Relaxed structures from a DFT study of interstitial B in HfZrO4 (Cmmm)

They can include metastable forms and reference structures, such as a clean host or a free molecule. Learned potentials proposed many of the starting structures, and made any amorphous part.

A periodic cell (BHf12O48Zr12, charge +3), relaxed in r2SCAN:
73
Lattice="6.855 -6.8707 0 -6.855 -6.8707 0 0 0 -9.7154" pbc="T T T"
O 4.756 -6.857 -9.712
Hf 0.018 -6.849 -9.703
O -1.338 -3.457 -9.711
Hf 3.4 -3.469 -9.704
Hf 3.533 -10.189 -9.633
Hf -0.114 -0.132 -9.632
O 0.052 -8.251 -8.15
O -0.069 -12.466 -8.08
Zr -0.06 -10.372 -8.073
O 3.353 -8.96 -8.089
O -3.49 -8.939 -8.149
Zr -3.376 -6.818 -8.072
Zr 3.374 -6.814 -8.062
O 0.007 -5.583 -8.073
O -3.371 -4.724 -8.083
O 3.41 -4.735 -8.073
Zr 0.044 -3.505 -8.061
O 0.066 -1.359 -8.088
O -1.361 -10.305 -6.506
O 1.323 -10.335 -6.495
Hf 3.407 -10.313 -6.454
Hf -3.464 -10.236 -6.48
Hf 0.026 -6.955 -6.481
Hf -6.846 -6.877 -6.453
O -4.76 -6.855 -6.494
O -2.077 -6.882 -6.505
O 4.783 -6.91 -6.492
O -1.367 -3.411 -6.493
O 2.095 -6.885 -6.439
O 1.322 -3.433 -6.437
Zr 0.006 -10.327 -4.881
Zr -3.443 -6.865 -4.88
Zr 3.506 -6.848 -4.851
O 0.002 -5.569 -4.896
O 3.417 -4.75 -4.896
Zr -0.091 -3.471 -4.851
O 0.027 -12.442 -4.841
O -3.413 -8.977 -4.84
O 3.414 -8.983 -4.823
O -0.026 -8.213 -4.841
O -3.464 -4.748 -4.841
O 0.001 -1.338 -4.822
O -1.392 -10.368 -3.257
Hf 3.353 -10.263 -3.259
Hf -6.792 -6.928 -3.259
O 2.113 -6.871 -3.256
O -2.046 -6.824 -3.256
Hf 0.066 -6.828 -3.277
Hf 3.353 -3.491 -3.275
O 1.304 -3.449 -3.256
O 1.285 -10.243 -3.238
O -4.723 -6.945 -3.238
O 4.828 -6.819 -3.188
O -1.412 -3.501 -3.186
Zr -0.163 -10.178 -1.699
Zr -3.273 -7.01 -1.7
O 0.428 -12.345 -1.552
O -3.447 -9.01 -1.615
O 3.417 -9.01 -1.595
O 0.007 -8.178 -1.617
Zr 3.41 -6.863 -1.625
O 0.006 -5.552 -1.625
O 3.41 -4.767 -1.624
Zr 0.009 -3.457 -1.626
O 0 -1.31 -1.594
O -3.869 -4.847 -1.547
B 1.704 -12.03 -0.823
O 1.406 -10.753 -0.079
O -4.848 -6.436 -0.074
O -1.349 -10.322 -0.015
O -2.088 -6.864 -0.015
O 2.08 -6.855 0.001
O 1.337 -3.463 0.001

A periodic cell (BHf12O48Zr12, charge +1), relaxed in r2SCAN:
73
Lattice="6.855 -6.8707 0 -6.855 -6.8707 0 0 0 -9.7154" pbc="T T T"
O 1.299 -10.377 -9.705
Hf 3.363 -10.319 -9.684
Hf -3.466 -10.228 -9.668
O -4.714 -6.853 -9.678
O 4.854 -6.947 -9.661
O 1.313 -3.445 -9.695
Hf 0.07 -0.097 -9.673
O 2.173 -6.505 -9.353
O 0.071 -8.205 -8.174
O -0.039 -12.436 -8.106
Zr -0.065 -10.321 -8.103
O 3.412 -8.963 -8.107
O -3.434 -8.948 -8.058
Zr -3.247 -6.858 -8.124
O -0.058 -5.562 -8.148
O -3.415 -4.732 -8.125
O 3.583 -4.692 -8.068
Zr -0.067 -3.466 -8.105
Zr 3.583 -6.84 -7.986
O 0.006 -1.344 -8.044
Hf 0.076 -6.905 -6.575
O -1.366 -10.294 -6.457
O 1.314 -10.311 -6.498
Hf 3.39 -10.264 -6.492
Hf -6.799 -6.833 -6.467
O -4.734 -6.835 -6.536
O 1.318 -3.461 -6.506
Hf 3.401 -3.456 -6.458
O -1.378 -3.434 -6.47
O -2.038 -6.865 -6.449
O 2.128 -6.871 -6.423
O 4.828 -6.864 -6.308
Zr -0.02 -10.304 -4.863
O -3.453 -8.966 -4.862
O 3.42 -9 -4.853
O -0.034 -8.185 -4.902
Zr -3.502 -6.88 -4.899
O 0.04 -5.53 -4.925
O -3.453 -4.761 -4.89
Zr -0.012 -3.391 -4.882
O 0.057 -1.323 -4.862
O 0.013 -12.423 -4.832
Zr 3.453 -6.87 -4.762
O 3.373 -4.755 -4.798
Hf -0.149 -6.776 -3.41
O 1.314 -10.416 -3.264
O -2.113 -6.875 -3.256
Hf -3.468 -3.508 -3.307
O 1.318 -3.429 -3.254
O -1.375 -10.3 -3.224
Hf -3.458 -10.231 -3.232
O 1.99 -7.212 -3.21
O -4.772 -6.845 -3.233
O -1.384 -3.419 -3.237
Hf -0.013 -0.039 -3.236
O 4.778 -6.885 -3.147
B 1.745 -7.989 -1.958
O 0.334 -8.305 -1.784
O 2.91 -8.903 -1.69
O 0.027 -5.584 -1.698
O 0.009 -12.495 -1.587
Zr -0.041 -10.491 -1.626
O -3.458 -8.936 -1.605
Zr -3.433 -6.841 -1.595
O -3.401 -4.708 -1.617
O 3.363 -4.667 -1.604
Zr -0.015 -3.45 -1.632
O 0.058 -1.36 -1.617
Zr 3.445 -6.668 -1.432
O -1.372 -10.255 -0.053
O -1.986 -6.902 -0.07
Hf 0.244 -6.855 -0.082
O -1.403 -3.368 -0.053

A periodic cell (BHf12O48Zr12, charge -1), relaxed in r2SCAN:
73
Lattice="6.855 -6.8707 0 -6.855 -6.8707 0 0 0 -9.7154" pbc="T T T"
Hf 0.096 -7.216 -9.665
O -2.057 -6.964 -9.702
O 2.105 -6.819 -9.705
O -1.42 -3.458 -9.701
O 1.24 -9.366 -9.611
Hf 6.736 -6.913 -9.598
Zr 0.043 -10.451 -8.166
O 3.454 -8.957 -8.115
O -3.502 -8.937 -8.132
Zr 3.415 -6.862 -8.065
Zr -3.353 -6.824 -8.101
O 0.02 -5.657 -8.144
O -3.538 -4.724 -8.147
O 3.434 -4.748 -8.097
Zr -0.052 -3.565 -8.136
O 0.03 -1.391 -8.086
O -0.206 -12.517 -7.89
O -0.208 -8.258 -7.933
O -1.36 -10.356 -6.48
Hf -3.404 -10.286 -6.498
O 1.351 -10.339 -6.495
Hf 3.419 -10.268 -6.518
O -4.781 -6.896 -6.529
Hf -0.014 -6.908 -6.467
O 2.077 -6.868 -6.469
O -2.12 -6.781 -6.493
O -1.345 -3.487 -6.48
O 1.35 -3.479 -6.509
O 4.758 -6.96 -6.441
Hf -0.003 -0.093 -6.421
O -3.423 -8.973 -4.87
O 3.445 -8.964 -4.887
O -0.001 -8.224 -4.855
Zr 3.45 -6.854 -4.853
Zr -3.51 -6.848 -4.894
O 0.008 -5.567 -4.861
O -3.441 -4.757 -4.898
O 3.418 -4.751 -4.869
Zr 0.07 -3.495 -4.861
O 0.037 -12.497 -4.818
Zr -0.025 -10.355 -4.843
O 0.056 -1.392 -4.799
O -2.059 -6.859 -3.352
O 1.391 -10.312 -3.292
Hf -3.409 -3.435 -3.297
O -1.319 -3.419 -3.287
O -1.329 -10.386 -3.214
Hf -3.391 -10.291 -3.235
O -4.717 -6.921 -3.212
Hf 0.026 -6.864 -3.243
O 2.097 -6.87 -3.242
O 4.806 -6.849 -3.209
O 1.356 -3.485 -3.209
Hf 0.042 -0.118 -3.204
O 0.324 -12.486 -1.66
O 3.406 -8.967 -1.671
O -0.111 -8.219 -1.739
Zr -3.219 -6.845 -1.701
O -3.172 -4.766 -1.719
O -3.433 -8.954 -1.616
Zr 3.41 -6.848 -1.628
O -0.015 -5.636 -1.58
O 3.423 -4.752 -1.63
Zr -0.09 -3.538 -1.589
Zr 0.159 -10.307 -1.509
O -0.021 -1.361 -1.544
B 1.325 -12.067 -0.559
Hf 3.178 -10.283 -0.089
O -4.819 -6.444 -0.139
O -1.387 -10.3 -0.001
O 4.751 -6.808 -0.01
O 1.317 -3.477 -0.018
Hf 3.412 -3.429 -0.012

A periodic cell (BHf12O48Zr12, charge -3), relaxed in r2SCAN:
73
Lattice="6.855 -6.8707 0 -6.855 -6.8707 0 0 0 -9.7154" pbc="T T T"
O -1.272 -10.339 -9.712
O 4.739 -6.871 -9.652
O -2.162 -6.774 -9.669
Hf -3.311 -3.531 -9.704
O -1.236 -3.59 -9.631
O 0.042 -12.402 -8.096
Zr 0.039 -10.274 -8.121
O -3.397 -9.024 -8.096
O 3.489 -9.033 -8.098
O -0.068 -8.174 -8.1
Zr -3.523 -6.944 -8.096
Zr 3.372 -6.934 -8.083
O 0.076 -5.532 -8.091
O -3.444 -4.825 -8.098
O 3.387 -4.797 -8.098
Zr 0.171 -3.415 -8.101
O 0.003 -1.325 -8.102
O -1.239 -3.575 -6.556
O -1.28 -10.356 -6.504
O 1.429 -10.231 -6.466
O -4.833 -6.894 -6.458
O 4.729 -6.88 -6.517
Hf 6.779 -6.858 -6.467
O -2.161 -6.784 -6.522
Hf -0.076 -6.821 -6.481
Hf -3.318 -3.537 -6.486
Hf -3.356 -10.373 -6.437
O 2.013 -6.97 -6.446
O 1.412 -3.436 -6.423
O 3.905 -9.067 -5.029
O -0.37 -8.17 -5
O -0.073 -12.388 -4.91
Zr 0.118 -10.196 -4.854
O -3.398 -9.003 -4.866
Zr -3.465 -6.844 -4.854
Zr 3.351 -7.053 -4.819
O -0.016 -5.563 -4.837
O -3.44 -4.759 -4.846
O 3.472 -4.793 -4.85
Zr -0.029 -3.424 -4.84
O -0.022 -1.301 -4.849
O 1.367 -10.761 -3.279
Hf -0.045 -13.613 -3.236
Hf -3.374 -10.358 -3.234
O -1.276 -10.239 -3.236
Hf 3.349 -10.031 -3.237
B 1.944 -8.131 -3.209
Hf -0.085 -6.971 -3.241
O -4.814 -6.885 -3.241
O -2.158 -6.876 -3.241
O 4.757 -6.854 -3.234
O 2.005 -6.575 -3.199
O -1.337 -3.46 -3.245
O 1.359 -3.437 -3.235
Zr 0.176 -10.137 -1.68
O -0.042 -12.373 -1.58
O -3.405 -8.998 -1.613
Zr 3.378 -7.054 -1.622
Zr -3.46 -6.84 -1.623
O -0.036 -5.552 -1.64
O -3.459 -4.751 -1.635
O 3.488 -4.788 -1.623
Zr -0.037 -3.415 -1.64
O -0.026 -1.291 -1.63
O -0.388 -8.157 -1.475
O 3.948 -9.069 -1.448
O 1.412 -3.433 -0.06
Hf -3.343 -10.369 -0.041
O 1.436 -10.217 -0.018
O 2.016 -6.963 -0.016
O -4.828 -6.897 -0.021
Hf -0.073 -6.802 0
Hf 6.788 -6.832 -0.02

A periodic cell (BHf12O48Zr12, charge -2, atomic moments summing to 0.7 μB), relaxed in r2SCAN:
73
Lattice="6.855 -6.8707 0 -6.855 -6.8707 0 0 0 -9.7154" pbc="T T T"
O -1.329 -10.369 -9.672
O 4.787 -6.876 -9.654
O -2.107 -6.835 -9.692
O -1.301 -3.556 -9.653
Hf -3.39 -3.522 -9.714
Hf -0.015 -0.028 -9.714
O 0.062 -12.443 -8.097
Zr 0.054 -10.329 -8.097
O -3.423 -9.004 -8.099
O 3.414 -9.031 -8.097
O -0.012 -8.223 -8.095
Zr -3.464 -6.924 -8.097
Zr 3.391 -6.927 -8.095
O 0.052 -5.581 -8.093
O -3.446 -4.822 -8.098
O 3.362 -4.78 -8.096
Zr 0.089 -3.48 -8.097
O 0.034 -1.364 -8.098
O -1.329 -10.361 -6.524
O -4.783 -6.889 -6.463
Hf -0.012 -6.889 -6.471
O 4.79 -6.874 -6.54
O -2.105 -6.846 -6.501
O -1.302 -3.551 -6.541
Hf -3.391 -3.524 -6.48
Hf 3.443 -3.462 -6.461
Hf -0.014 -0.032 -6.481
O 1.365 -10.306 -6.445
O 2.067 -6.916 -6.446
O 1.362 -3.453 -6.433
O 3.737 -9.019 -5.049
O -0.01 -12.447 -4.885
Zr -0.031 -10.326 -4.857
O -3.43 -8.979 -4.862
O -0.176 -8.241 -4.939
O -0.054 -5.579 -4.867
O 3.509 -4.736 -4.88
Zr -0.065 -3.472 -4.853
O -0.014 -1.348 -4.86
Zr 3.475 -6.913 -4.838
Zr -3.417 -6.817 -4.849
O -3.451 -4.734 -4.818
O 2.057 -6.355 -3.262
O 1.312 -10.463 -3.242
O -1.359 -10.321 -3.24
Hf 3.337 -9.963 -3.24
B 2.071 -7.826 -3.228
Hf -6.833 -6.873 -3.24
O -4.774 -6.885 -3.239
O -2.109 -6.913 -3.24
Hf -0.015 -6.93 -3.236
O 4.843 -6.785 -3.238
O 1.315 -3.465 -3.239
O -1.379 -3.412 -3.239
Hf 3.398 -3.442 -3.241
O -3.453 -4.733 -1.661
O -0.012 -12.446 -1.595
Zr -0.031 -10.32 -1.623
O -3.428 -8.98 -1.616
Zr 3.47 -6.911 -1.638
Zr -3.415 -6.818 -1.628
O -0.041 -5.581 -1.611
O 3.499 -4.737 -1.602
Zr -0.065 -3.469 -1.626
O -0.012 -1.347 -1.619
O -0.204 -8.241 -1.528
O 3.746 -9.02 -1.432
O 1.364 -10.3 -0.036
O -4.783 -6.89 -0.017
Hf -0.012 -6.889 -0.001
O 2.065 -6.917 -0.025
O 1.361 -3.453 -0.046
Hf 3.442 -3.463 -0.018

A periodic cell (BHf12O48Zr12, atomic moments summing to 0.7 μB), relaxed in r2SCAN:
73
Lattice="6.855 -6.8707 0 -6.855 -6.8707 0 0 0 -9.7154" pbc="T T T"
O -1.387 -10.307 -9.714
Hf 0.111 -7.235 -9.666
O -2.051 -6.958 -9.697
O 2.109 -6.808 -9.713
O -1.41 -3.408 -9.71
O 1.219 -9.33 -9.597
Hf -0.151 -0.33 -9.615
O 0.029 -5.671 -8.151
O -3.512 -4.726 -8.155
O -0.068 -12.551 -8.128
Zr 0.004 -10.38 -8.139
O 3.437 -8.954 -8.094
O -3.494 -8.931 -8.12
Zr 3.405 -6.856 -8.07
Zr -3.321 -6.817 -8.077
O 3.424 -4.746 -8.108
Zr -0.069 -3.611 -8.123
O 0.019 -1.435 -8.002
O -0.232 -8.239 -7.908
Hf 0.012 -13.719 -6.463
O -1.362 -10.392 -6.485
O 1.335 -10.354 -6.495
Hf -3.428 -10.289 -6.495
Hf 3.41 -10.283 -6.51
O -4.771 -6.866 -6.532
O 2.09 -6.87 -6.461
O 4.783 -6.873 -6.471
O -2.111 -6.767 -6.467
O -1.357 -3.516 -6.475
O 1.342 -3.504 -6.505
Hf -0.001 -6.879 -6.449
O -3.431 -8.97 -4.869
O 3.459 -8.961 -4.886
O 0.003 -8.209 -4.851
Zr 3.476 -6.852 -4.853
Zr -3.514 -6.843 -4.88
O 0.015 -5.547 -4.852
O -3.455 -4.755 -4.887
O 3.418 -4.75 -4.865
Zr 0.051 -3.462 -4.868
O 0.046 -12.469 -4.824
Zr -0.03 -10.311 -4.829
O 0.053 -1.34 -4.837
O -2.052 -6.849 -3.353
O 1.381 -10.336 -3.287
O 2.108 -6.869 -3.25
Hf -3.414 -3.433 -3.289
O -1.331 -3.444 -3.278
O -1.331 -10.39 -3.206
Hf -3.397 -10.301 -3.236
O -4.73 -6.874 -3.19
Hf 0.043 -6.845 -3.248
O 4.827 -6.824 -3.204
O 1.348 -3.482 -3.22
Hf 0.055 -0.094 -3.248
O 3.396 -8.963 -1.673
O -0.129 -8.206 -1.749
Zr -3.179 -6.869 -1.702
O -3.252 -4.776 -1.681
O -3.437 -8.952 -1.62
Zr 3.417 -6.845 -1.636
O -0.01 -5.641 -1.567
O 3.412 -4.75 -1.618
Zr -0.077 -3.579 -1.603
O -0.015 -1.383 -1.628
O 0.281 -12.485 -1.472
Zr 0.14 -10.271 -1.513
B 1.416 -12.137 -0.623
Hf 3.152 -10.256 -0.069
O -4.861 -6.494 -0.138
O 4.762 -6.906 -0.012
O 1.303 -3.433 -0.009
Hf 3.409 -3.423 -0.007

A periodic cell (BHf12O48Zr12, charge +2, atomic moments summing to 0.8 μB), relaxed in r2SCAN:
73
Lattice="6.855 -6.8707 0 -6.855 -6.8707 0 0 0 -9.7154" pbc="T T T"
O 2.08 -6.858 -9.71
Hf 0.013 -6.847 -9.704
Hf 3.406 -3.474 -9.703
Hf 3.53 -10.192 -9.629
Hf -0.112 -0.125 -9.632
O -3.49 -8.944 -8.151
O -0.068 -12.471 -8.082
Zr -0.044 -10.369 -8.08
O 3.362 -8.957 -8.091
O 0.056 -8.238 -8.147
Zr -3.386 -6.817 -8.081
Zr 3.375 -6.816 -8.059
O 0.018 -5.581 -8.071
O -3.369 -4.721 -8.081
O 3.389 -4.738 -8.068
Zr 0.055 -3.503 -8.058
O 0.058 -1.361 -8.094
O -1.374 -10.285 -6.511
O 1.348 -10.319 -6.505
Hf -3.452 -10.235 -6.476
Hf 0.018 -6.951 -6.477
Hf -6.844 -6.875 -6.456
O -4.774 -6.875 -6.5
O -2.069 -6.894 -6.503
O 4.785 -6.905 -6.497
O -1.365 -3.408 -6.506
Hf 3.409 -10.314 -6.449
O 2.095 -6.887 -6.437
O 1.323 -3.43 -6.426
Zr 0.011 -10.323 -4.88
Zr -3.443 -6.868 -4.882
Zr 3.506 -6.848 -4.851
O -0.007 -5.565 -4.893
O 3.421 -4.755 -4.898
Zr -0.097 -3.469 -4.851
O 0.027 -12.443 -4.846
O -3.428 -8.977 -4.838
O 3.45 -8.979 -4.822
O -0.012 -8.21 -4.841
O -3.451 -4.75 -4.842
O -0.028 -1.337 -4.822
O -1.408 -10.373 -3.265
Hf 3.349 -10.268 -3.261
Hf -6.792 -6.921 -3.26
O 2.11 -6.873 -3.261
O -2.039 -6.821 -3.253
Hf 0.054 -6.83 -3.276
Hf 3.362 -3.495 -3.279
O 1.304 -3.448 -3.263
O 1.303 -10.244 -3.221
O -4.737 -6.939 -3.234
O 4.829 -6.808 -3.174
O -1.415 -3.514 -3.168
Zr -0.164 -10.178 -1.694
Zr -3.285 -7.018 -1.693
O 0.424 -12.347 -1.551
O -3.452 -9.019 -1.618
O 3.416 -9.01 -1.592
O 0 -8.17 -1.615
Zr 3.399 -6.867 -1.625
O 0.029 -5.551 -1.626
O -3.863 -4.849 -1.553
O 3.388 -4.771 -1.626
Zr 0.015 -3.455 -1.625
O 0.005 -1.309 -1.594
B -5.147 -5.158 -0.83
O 1.413 -10.758 -0.081
O -4.849 -6.435 -0.082
O -1.377 -10.357 -0.005
O 4.758 -6.853 -0.002
O -2.071 -6.841 -0.018
O -1.341 -3.465 -0.001
O 1.338 -3.459 -0.002

A periodic cell (BHf12O48Zr12, charge -5), relaxed in r2SCAN:
73
Lattice="6.855 -6.8707 0 -6.855 -6.8707 0 0 0 -9.7154" pbc="T T T"
O -1.297 -10.31 -9.698
O 1.455 -10.201 -9.67
O 4.733 -6.866 -9.674
O -2.165 -6.783 -9.665
Hf -3.346 -3.537 -9.701
O -1.231 -3.579 -9.617
O 0.02 -12.382 -8.097
Zr 0.01 -10.233 -8.096
O -3.421 -9.031 -8.096
O 3.536 -9.021 -8.096
O -0.088 -8.129 -8.097
Zr -3.506 -6.959 -8.096
Zr 3.384 -6.937 -8.096
O 0.09 -5.497 -8.098
O -3.428 -4.831 -8.096
O 3.396 -4.803 -8.096
Zr 0.168 -3.367 -8.097
O -0.003 -1.299 -8.097
O -1.23 -3.582 -6.574
O -1.298 -10.311 -6.495
O 1.456 -10.204 -6.525
O 2.01 -6.981 -6.471
O -4.833 -6.901 -6.472
O 4.733 -6.868 -6.519
O -2.165 -6.783 -6.527
Hf -0.062 -6.757 -6.482
Hf 6.77 -6.803 -6.453
Hf -3.345 -3.535 -6.489
Hf -3.326 -10.391 -6.426
O 1.413 -3.415 -6.423
O 4.007 -9.083 -5.047
O -0.4 -8.104 -5.03
O -0.027 -12.359 -4.922
O -3.402 -9.012 -4.862
Zr -3.488 -6.865 -4.865
O -3.414 -4.793 -4.884
O 3.426 -4.823 -4.855
Zr 3.35 -7.16 -4.793
O -0.036 -5.526 -4.836
Zr -0.039 -3.394 -4.841
O -0.019 -1.266 -4.845
Zr 0.24 -10.042 -4.715
Hf -0.043 -13.525 -3.241
O 1.45 -10.907 -3.238
O -1.323 -10.328 -3.242
Hf 3.335 -10.07 -3.239
B 1.857 -8.321 -3.238
Hf -0.145 -7.025 -3.241
O -4.813 -6.901 -3.238
O -2.186 -6.876 -3.241
O 4.772 -6.792 -3.239
O 1.912 -6.737 -3.237
O -1.322 -3.475 -3.24
Hf 3.496 -3.541 -3.24
O 1.349 -3.42 -3.237
Zr 0.238 -10.042 -1.763
Zr 3.351 -7.162 -1.684
O -0.029 -12.358 -1.558
O -3.401 -9.013 -1.617
Zr -3.484 -6.866 -1.614
O -0.039 -5.527 -1.643
O -3.413 -4.794 -1.592
O 3.428 -4.821 -1.624
Zr -0.043 -3.393 -1.636
O -0.02 -1.265 -1.633
O 4.006 -9.085 -1.432
O -0.406 -8.104 -1.449
Hf -3.326 -10.391 -0.052
O 1.413 -3.416 -0.056
O 2.011 -6.98 -0.007
O -4.831 -6.902 -0.008
Hf -0.06 -6.758 0
Hf 6.771 -6.803 -0.027

A periodic cell (BHf12O48Zr12, charge -4, atomic moments summing to 0.7 μB), relaxed in r2SCAN:
73
Lattice="6.855 -6.8707 0 -6.855 -6.8707 0 0 0 -9.7154" pbc="T T T"
O -1.28 -10.316 -9.7
O 1.454 -10.199 -9.704
O 4.726 -6.871 -9.674
O -2.17 -6.778 -9.664
Hf -0.078 -6.772 -9.713
Hf -3.326 -3.542 -9.699
O -1.228 -3.577 -9.626
O 0.027 -12.386 -8.097
Zr 0.03 -10.245 -8.097
O -3.412 -9.031 -8.096
O 3.525 -9.026 -8.097
O -0.077 -8.14 -8.097
Zr -3.52 -6.958 -8.096
Zr 3.377 -6.937 -8.094
O 0.082 -5.505 -8.097
O -3.443 -4.831 -8.097
O 3.401 -4.803 -8.096
Zr 0.175 -3.376 -8.097
O -0.005 -1.303 -8.097
O -1.227 -3.579 -6.566
O -1.28 -10.318 -6.493
O 1.455 -10.2 -6.491
O 2.009 -6.974 -6.46
O -4.835 -6.901 -6.464
O 4.725 -6.871 -6.517
O -2.17 -6.779 -6.529
Hf -0.08 -6.772 -6.483
Hf 6.773 -6.811 -6.452
Hf -3.325 -3.541 -6.493
Hf -3.321 -10.384 -6.428
O 1.418 -3.419 -6.424
O 3.958 -9.081 -5.039
O -0.4 -8.116 -5.017
O -0.041 -12.367 -4.909
O -3.398 -9.01 -4.863
Zr -3.481 -6.861 -4.858
O -3.418 -4.783 -4.872
O 3.442 -4.817 -4.856
Zr 3.344 -7.113 -4.823
O -0.028 -5.537 -4.835
Zr -0.027 -3.405 -4.838
O -0.028 -1.278 -4.848
Zr 0.209 -10.078 -4.746
Hf -0.051 -13.564 -3.24
O 1.442 -10.867 -3.24
O -1.314 -10.311 -3.241
Hf 3.353 -10.075 -3.24
B 1.89 -8.256 -3.238
Hf -0.126 -7.005 -3.241
O -4.819 -6.901 -3.239
O -2.175 -6.874 -3.241
O 4.746 -6.842 -3.238
O 1.95 -6.684 -3.235
O -1.324 -3.469 -3.24
Hf 3.491 -3.524 -3.24
O 1.357 -3.425 -3.237
Zr 0.21 -10.078 -1.735
Zr 3.348 -7.113 -1.652
O -0.042 -12.366 -1.57
O -3.397 -9.011 -1.617
Zr -3.478 -6.862 -1.621
O -0.032 -5.537 -1.644
O -3.417 -4.783 -1.606
O 3.445 -4.815 -1.622
Zr -0.031 -3.404 -1.641
O -0.029 -1.277 -1.63
O -0.403 -8.116 -1.462
O 3.959 -9.083 -1.44
O 1.417 -3.42 -0.055
Hf -3.321 -10.384 -0.048
O 2.01 -6.971 -0.017
O -4.834 -6.902 -0.015
Hf 6.775 -6.811 -0.027

A periodic cell (BHf12O48Zr12, charge +1), relaxed in r2SCAN:
73
Lattice="6.855 -6.8707 0 -6.855 -6.8707 0 0 0 -9.7154" pbc="T T T"
O -1.355 -10.297 -9.683
Hf -3.44 -10.24 -9.676
Hf -6.812 -6.86 -9.69
Hf 0.009 -6.849 -9.711
O 2.095 -6.848 -9.681
O 4.798 -6.89 -9.631
O -3.441 -4.815 -8.278
O 3.427 -9.033 -8.161
O 0.007 -12.39 -8.097
Zr 0.045 -10.274 -8.08
O -0.017 -8.17 -8.077
Zr -3.391 -6.933 -8.105
O 0.041 -5.538 -8.113
O 3.423 -4.801 -8.116
Zr -0.023 -3.415 -8.133
O -0.018 -1.304 -8.072
O -3.4 -9.018 -8.048
Zr 3.384 -6.94 -7.977
Hf -3.393 -3.593 -6.621
Hf -0.039 -13.688 -6.471
O -1.321 -10.328 -6.45
O 1.371 -10.283 -6.469
O -4.796 -6.875 -6.526
O -2.103 -6.814 -6.466
Hf -0.02 -6.816 -6.467
O -1.282 -3.65 -6.542
O 1.37 -3.426 -6.517
O 2.063 -6.967 -6.386
O 4.758 -6.836 -6.428
Hf 3.434 -3.598 -6.443
O 3.848 -9.118 -5.233
Zr -0.017 -10.254 -4.883
O -3.407 -9.027 -4.893
O -0.078 -8.158 -4.861
Zr -3.533 -6.934 -4.893
O -3.533 -4.816 -4.923
Zr 0.061 -3.402 -4.917
O -0.017 -1.297 -4.873
O 0.066 -12.37 -4.811
O 0.052 -5.53 -4.805
O 3.384 -4.837 -4.796
Zr 3.427 -7.188 -4.745
Hf -3.244 -3.434 -3.462
Hf -3.413 -10.31 -3.279
O -2.156 -6.849 -3.276
O -1.273 -3.38 -3.258
O 1.375 -3.396 -3.264
O -1.316 -10.338 -3.249
O 1.424 -9.781 -3.174
O -4.807 -6.921 -3.233
O 4.749 -6.877 -3.163
Hf 6.841 -6.858 -3.228
Hf -0.166 -6.834 -3.23
O 1.957 -7.202 -3.03
B 2.328 -8.599 -2.908
O -3.436 -4.726 -1.736
O 0.005 -12.386 -1.622
Zr -0.093 -10.268 -1.563
O -3.393 -8.976 -1.621
O 3.117 -8.882 -1.648
O -0.128 -8.173 -1.591
Zr -3.454 -6.846 -1.622
O 0 -5.523 -1.633
O 3.406 -4.721 -1.609
Zr 0.066 -3.405 -1.635
O -0.01 -1.297 -1.603
Zr 3.551 -6.703 -1.439
Hf -3.446 -3.458 -0.099
O -1.36 -3.386 -0.072
O 1.316 -10.305 -0.021
O -4.769 -6.912 -0.002
O -2.083 -6.864 -0.019
O 1.359 -3.412 -0.01

A periodic cell (BHf12O48Zr12, charge +1), relaxed in r2SCAN:
73
Lattice="6.855 -6.8707 0 -6.855 -6.8707 0 0 0 -9.7154" pbc="T T T"
O -1.345 -10.438 -9.666
Hf 3.114 -10.186 -9.7
O -2.032 -6.905 -9.681
O 2.143 -6.835 -9.682
O 4.811 -6.83 -9.666
O -1.458 -3.471 -9.658
Hf 3.381 -3.492 -9.689
O 1.304 -3.435 -9.687
O -4.773 -6.514 -9.522
B -5.056 -5.221 -8.764
Zr 0.08 -10.23 -8.154
O 0.498 -12.41 -8.057
O -3.412 -9.023 -8.074
O 0.032 -5.609 -8.124
O 3.387 -4.778 -8.053
Zr -0.068 -3.535 -8.09
O -0.033 -1.329 -8.072
O 3.396 -9.005 -8.035
Zr -3.164 -7.027 -7.979
Zr 3.467 -6.869 -8.043
O -3.768 -4.903 -8.006
O -0.197 -8.176 -7.937
O -1.348 -10.392 -6.502
O -4.703 -7.013 -6.461
O 4.842 -6.819 -6.461
O -1.393 -3.504 -6.454
O 1.322 -3.442 -6.453
Hf 3.396 -10.279 -6.385
O 1.332 -10.218 -6.439
Hf -6.763 -6.947 -6.415
O 2.127 -6.88 -6.437
Hf 0.063 -6.805 -6.439
Hf 3.418 -3.481 -6.423
O -2.045 -6.776 -6.342
Zr -0.048 -10.276 -4.884
O 0.084 -12.434 -4.843
O -3.409 -8.979 -4.827
O 3.437 -8.973 -4.822
O -0.013 -8.174 -4.832
Zr -3.49 -6.851 -4.794
Zr 3.479 -6.848 -4.821
O 0.023 -5.516 -4.83
O 3.398 -4.75 -4.795
O -3.525 -4.749 -4.814
Zr 0 -3.437 -4.82
O 0.027 -1.325 -4.813
Hf 0.034 -13.702 -3.205
O -1.392 -10.325 -3.228
O 1.298 -10.299 -3.204
Hf 3.378 -10.303 -3.189
O 2.104 -6.867 -3.213
O 4.807 -6.862 -3.208
Hf 0.011 -6.834 -3.23
O -2.1 -6.734 -3.209
O -1.388 -3.481 -3.207
O 1.301 -3.453 -3.183
Hf 3.358 -3.372 -3.189
O -4.754 -6.897 -3.144
O -0.266 -8.197 -1.763
O 0.006 -12.442 -1.563
Zr -0.09 -10.313 -1.648
O 3.409 -8.944 -1.618
Zr -3.318 -6.808 -1.588
Zr 3.44 -6.84 -1.613
O -3.534 -4.715 -1.55
O 3.424 -4.741 -1.607
O 0.035 -1.361 -1.594
O -3.46 -8.942 -1.528
O 0.05 -5.623 -1.527
Zr -0.119 -3.561 -1.548
O 1.145 -9.335 -0.077
Hf 0.125 -7.179 -0.011
Hf -0.05 -0.158 -0.032
